Hexagonal YV6Sn6 from first principles

The starting structure is Materials Project mp-1104337.

Method
VASP relaxed the atoms and the lattice in PBE, with PBE PAW potentials (V_pv, Y_sv, Sn_d), a 520 eV cutoff, Gaussian smearing of 0.1 eV and 6×6×3 k-points along the computed cell's own vectors. The spins are collinear and spin–orbit coupling is left out, so no moment has an orbital part. An atom's moment is the part within a sphere round it, so the atoms' moments needn't add up to the cell's.

Computing times, on virtual CPUs of a shared server
Method | k-points | Work | Runs | Total CPU time
PBE (VASP) | 6×6×3 | 1 cell of 13 atoms, relaxed | 5 | 4.7 h
A total includes any relaxation, mostly from another method's geometry, and further runs for band edges, spin states, other properties or references, whose cells and meshes can differ.

The PBE formation energy is against the pure elements, each relaxed by the same method, and has no fitted corrections. In a test on known compounds, such values lay typically 0.05 eV per atom from measured enthalpies, and over 0.18 in one case of ten. It doesn't show whether the crystal is stable against other compounds.

Structure
The crystal is hexagonal (P6/mmm). Its 13-atom cell in POSCAR format:
YV6Sn6
1.0
5.5084 0 0
-2.7542 4.7704 0
0 0 9.2585
V Y Sn
6 1 6
Direct
0.5 0 0.7517
0 0.5 0.7517
0.5 0.5 0.7517
0.5 0 0.2483
0 0.5 0.2483
0.5 0.5 0.2483
0 0 0
0 0 0.6689
0 0 0.3311
0.3333 0.6667 0.5
0.6667 0.3333 0.5
0.3333 0.6667 0
0.6667 0.3333 0

Spin moments in μB, in the same order of atoms:
PBE: 0.00 0.00 0.00 0.00 0.00 0.00 0.00 0.00 0.00 0.00 0.00 0.00 0.00

Results
Net spin moment of the 13-atom cell: PBE gives 0.00 μB
Formation energy: PBE gives −0.226 eV/atom
Volume: PBE gives 18.71 Å³ per atom

In PBE the state given has no atom with a moment of 0.1 μB or more, and no gap or one of under 0.1 eV. Its spins started with sizes of 2.5 μB on V. The crystal was first relaxed from a start with parallel spins, and two other patterns of signs were then tried at that geometry. Both ended with much the same moments as the first. An order that wasn't tried may lie lower. The relaxation kept the symmetry of the atoms and their starting spins. Any distortions of under 0.02 Å were then averaged out.

Experiment
The measured lattice constant a is 5.52 Å at 300 K (Pokharel et al., 2021; one of 2 reports), while PBE gives 5.508 Å. The measured lattice constant c is 9.168 Å at 300 K (Pokharel et al., 2021; one of 2 reports), while PBE gives 9.259 Å.